SbB2N3 (Cmc21)

This crystal was modelled from AlB2N3 (Cmc21; itself made from BN by substitution) by replacing Al by Sb.

How was it computed?
Structure relaxed by PBEsol in our DFT code. Relaxed separately: the machine-learned potential SevenNet-l3i5.

Computing times, on virtual CPUs of a shared Intel Xeon (Granite Rapids) server
Method | k-points | One run
PBEsol (our DFT code) | 11×7×11 | 2.5 min on 1 CPU
r2SCAN (VASP) | 11×7×11 | not given
SevenNet-l3i5 | n/a | 1.4 s on 1 CPU
One run is the wall time to compute the 12-atom cell from scratch, at fixed geometry with those k-points, plus any analysis of its bands, orbitals and charges, which differs between methods.

An atom moved by 1.1 Å as the cell relaxed, so its bonds may not be those that it was built with. The cell's proportions changed by 41% as it relaxed. The density of states is a broadened average over interpolated bands, and can be 20% or more from the value at the Fermi level itself.

Where are the atoms?
data_SbB2N3
_symmetry_space_group_name_H-M 'Cmc21'
_symmetry_Int_Tables_number 36
_cell_length_a 2.674
_cell_length_b 20.055
_cell_length_c 4.225
_cell_angle_alpha 90
_cell_angle_beta 90
_cell_angle_gamma 90
loop_
_atom_site_label
_atom_site_fract_x
_atom_site_fract_y
_atom_site_fract_z
B1 0 0.0734 0.5011
B2 0 0.5363 0.0026
N1 0 0.1472 0.4291
N2 0 0.0697 0.8716
N3 0 0.537 0.3728
Sb1 0 0.177 0.9478

What does the calculation predict?
Property | Method and value
Formation energy (eV/atom) | PBEsol gives −0.451, SevenNet-l3i5 gives −0.369
Volume per atom (Å³) | PBEsol gives 9.44, SevenNet-l3i5 gives 9.90
Bulk modulus (GPa) | SevenNet-l3i5 gives 70
Density of states within 0.4 eV of E_F (states/eV per atom) | PBEsol gives 0.18
Highest phonon at Γ (cm⁻¹) | PBEsol gives 1074, SevenNet-l3i5 gives 997

It has no band gap in PBEsol, and the states at the Fermi level are mainly N p and Sb p.

What is known of its stability?
At 0 K, PBEsol finds almost no stiffness against one strain.